Computed properties of CoNiI4 (C2/m)

The starting structure is that of NiI2 (R-3m), with 1/2 of the Ni replaced by Co in one ordered arrangement.

How was it computed?
We optimised the atoms and lattice with plane-wave rev-vdW-DF2 in VASP, keeping the symmetry.

Computing times, on virtual CPUs of a shared server
Method | k-points | One run
rev-vdW-DF2 (VASP) | 10×10×6 | 3.9 min on 16 CPUs
One run is the wall time to compute the 6-atom cell from scratch, at fixed geometry with those k-points, plus any analysis of its bands, orbitals and charges, which differs between methods.

The density of states is a broadened average over interpolated bands, and can be 20% or more from the value at the Fermi level itself. rev-vdW-DF2 often misses the gap of magnetic compounds like this one. The formation energy's elemental references include the I2 molecule. The spins were started parallel, and another order may lie lower.

What does the calculation predict?
Method | Formation energy (eV/atom) | Spin moment per atom (μB) | Volume per atom (Å³) | Density of states at E_F (states/eV per atom)
rev-vdW-DF2 | −0.368 | 0.46 | 27.68 | 0.76

It has no band gap in rev-vdW-DF2, and the states at the Fermi level are mainly Co d, I p and Ni d.

Where are the atoms?
{"space_group": "C2/m (No. 12)", "abc_angstrom": [12.999, 3.877, 6.695], "angles": [90, 100.08, 90], "sites": [["Co", "2a", 0, 0, 0], ["Ni", "2d", 0, 0.5, 0.5], ["I", "4i", 0.3846, 0, 0.1231], ["I", "4i", 0.1164, 0, 0.3653]]}